Relaxed structures: Sn2Te3

In Sn2Te3, a fraction x of the Te atoms was replaced by S. Every composition used one cell of 15 atoms with 9 of these sites, and the atoms and the lattice relaxed.

Sn2Te3 (C2/m), relaxed in r2SCAN+rVV10 (VASP):
{"group": "C2/m", "cell": {"a": 7.363, "b": 4.223, "c": 10.568, "beta": 104.84}, "sites": [["Sn", "4i", 0.1016, 0.5, 0.8078], ["Te", "2a", 0, 0, 0], ["Te", "4i", 0.2099, 0, 0.6442]]}

Sn2Te3 (C2/m), relaxed in rev-vdW-DF2 (VASP):
{"group": "C2/m", "cell": {"a": 7.443, "b": 4.316, "c": 10.2, "beta": 104.83}, "sites": [["Sn", "4i", 0.0982, 0.5, 0.8006], ["Te", "2a", 0, 0, 0], ["Te", "4i", 0.2051, 0, 0.6287]]}

Sn6Te7S2 (P1), relaxed in rev-vdW-DF2 (VASP):
15
Lattice="6.3537 3.6346 0.0275 6.3572 -3.6409 0.0127 2.0869 1.1913 -9.6917" pbc="T T T"
Sn 10.588 -1.13 -7.868
Sn 6.25 -1.256 -7.787
Sn 8.542 2.331 -7.795
Te 8.437 -0.101 -6.107
Te 4.186 0.035 -6.087
Te 6.388 3.579 -6.098
Te 6.305 1.224 -3.624
Te 10.614 1.24 -3.567
S 8.47 -2.428 -3.215
Sn 6.536 -1.215 -1.872
Sn 8.446 2.504 -1.947
Sn 10.389 -1.189 -1.842
S 8.481 -0.103 -0.01
Te 4.24 -0.019 -0.012
Te 12.693 -0.015 0.015

Sn6Te4S5 (P1), relaxed in rev-vdW-DF2 (VASP):
15
Lattice="6.1926 3.546 0.081 6.1369 -3.4495 0.1176 1.9092 1.2326 -9.4633" pbc="T T T"
Sn 6.174 -1.027 -7.666
Sn 3.907 2.311 -7.639
Sn 8.037 2.365 -7.516
S 8.071 0.062 -6.243
Te 4.008 -0.035 -5.837
Te 12.098 0.12 -5.767
Te 8.213 -2.121 -3.503
S 6.172 1.249 -3.075
S 10.28 1.275 -3.005
Sn 4.254 2.405 -1.798
Sn 8.208 2.455 -1.758
Sn 5.991 -1.073 -1.712
S 4.197 -0.016 0.021
S 6.071 -3.409 0.114
Te 8.217 0.06 0.115

Sn6TeS8 (Cm), relaxed in rev-vdW-DF2 (VASP):
{"group": "Cm", "cell": {"a": 6.812, "b": 11.805, "c": 9.345, "beta": 104.35}, "sites": [["S", "2a", 0.1175, 0, 0.3448], ["S", "2a", 0.3289, 0, 0.9998], ["S", "4b", 0.0539, 0.1664, 0.6647], ["S", "4b", 0.1154, 0.3306, 0.345], ["S", "4b", 0.3349, 0.3315, 0.9983], ["Sn", "2a", 0.2313, 0.5, 0.1951], ["Sn", "2a", 0.4463, 0.5, 0.8138], ["Sn", "4b", 0.2314, 0.1666, 0.1927], ["Sn", "4b", 0.4336, 0.1715, 0.8142], ["Te", "2a", 0.0378, 0.5, 0.6167]]}

Sn2S3 (C2/m), relaxed in r2SCAN+rVV10 (VASP):
{"group": "C2/m", "cell": {"a": 6.682, "b": 3.861, "c": 9.214, "beta": 104.25}, "sites": [["S", "2a", 0, 0, 0], ["S", "4i", 0.218, 0, 0.6585], ["Sn", "4i", 0.1027, 0.5, 0.8099]]}

Sn2S3 (C2/m), relaxed in rev-vdW-DF2 (VASP):
{"group": "C2/m", "cell": {"a": 6.733, "b": 3.895, "c": 9.14, "beta": 104.57}, "sites": [["S", "2a", 0, 0, 0], ["S", "4i", 0.2152, 0, 0.6508], ["Sn", "4i", 0.1015, 0.5, 0.8058]]}
